Relaxed structures: TiMo2TaS8

The amount of Se in TiMo2TaS8 was varied, by putting it in place of one S atom (site 1 of 4) in cells of 36 and 12 atoms. In each cell the atoms and the lattice relaxed.

Se substituting for S (site 1 of 4) in TiMo2TaS8 (P-6m2), 4.17% Se, relaxed in r2SCAN+rVV10:
{"group": "P31m", "cell": {"a": 5.637, "c": 24.665}, "sites": [["Mo", "3c", 0, 0.6626, 0.2527], ["Mo", "3c", 0, 0.6667, 0.7486], ["S", "1a", 0, 0, 0.3133], ["S", "1a", 0, 0, 0.6867], ["S", "1a", 0, 0, 0.8106], ["S", "2b", "1/3", "2/3", 0.1907], ["S", "2b", "1/3", "2/3", 0.315], ["S", "2b", "1/3", "2/3", 0.6867], ["S", "2b", "1/3", "2/3", 0.8106], ["S", "3c", 0, 0.6663, 0.0628], ["S", "3c", 0, 0.6665, 0.5619], ["S", "3c", 0, 0.6668, 0.935], ["S", "3c", 0, 0.6669, 0.4391], ["Se", "1a", 0, 0, 0.1845], ["Ta", "1a", 0, 0, 0.9989], ["Ta", "2b", "1/3", "2/3", 0.9989], ["Ti", "1a", 0, 0, 0.5007], ["Ti", "2b", "1/3", "2/3", 0.5004]]}

Se substituting for S (site 1 of 4) in TiMo2TaS8 (P-6m2), 4.17% Se, relaxed in rVV10:
{"group": "P31m", "cell": {"a": 5.707, "c": 24.635}, "sites": [["Mo", "3c", 0, 0.6625, 0.2533], ["Mo", "3c", 0, 0.6667, 0.7481], ["S", "1a", 0, 0, 0.3147], ["S", "1a", 0, 0, 0.6853], ["S", "1a", 0, 0, 0.8111], ["S", "2b", "1/3", "2/3", 0.1904], ["S", "2b", "1/3", "2/3", 0.3165], ["S", "2b", "1/3", "2/3", 0.6853], ["S", "2b", "1/3", "2/3", 0.8111], ["S", "3c", 0, 0.6658, 0.5626], ["S", "3c", 0, 0.6663, 0.0637], ["S", "3c", 0, 0.6668, 0.934], ["S", "3c", 0, 0.6676, 0.4385], ["Se", "1a", 0, 0, 0.1837], ["Ta", "1a", 0, 0, 0.9988], ["Ta", "2b", "1/3", "2/3", 0.9988], ["Ti", "1a", 0, 0, 0.5015], ["Ti", "2b", "1/3", "2/3", 0.5001]]}

Se substituting for S (site 1 of 4) in TiMo2TaS8 (P-6m2), 12.5% Se, relaxed in r2SCAN+rVV10:
12
Lattice="3.2667 0 0 -1.6333 2.829 0 0 0 24.7196" pbc="T T T"
S 0 1.886 1.512
Se 1.633 0.943 4.638
Mo 0 1.886 6.322
S 1.633 0.943 7.827
S 0 1.886 10.876
Ti 1.633 0.943 12.386
S 0 1.886 13.898
S 1.633 0.943 16.966
Mo 0 1.886 18.49
S 1.633 0.943 20.016
S 0 1.886 23.088
Ta 1.633 0.943 24.658

Se substituting for S (site 1 of 4) in TiMo2TaS8 (P-6m2), 12.5% Se, relaxed in rVV10:
12
Lattice="3.3078 0 0 -1.6539 2.8646 0 0 0 24.6958" pbc="T T T"
S 0 1.91 1.528
Se 1.654 0.955 4.618
Mo 0 1.91 6.337
S 1.654 0.955 7.859
S 0 1.91 10.852
Ti 1.654 0.955 12.377
S 0 1.91 13.903
S 1.654 0.955 16.916
Mo 0 1.91 18.459
S 1.654 0.955 20.007
S 0 1.91 23.037
Ta 1.654 0.955 24.628
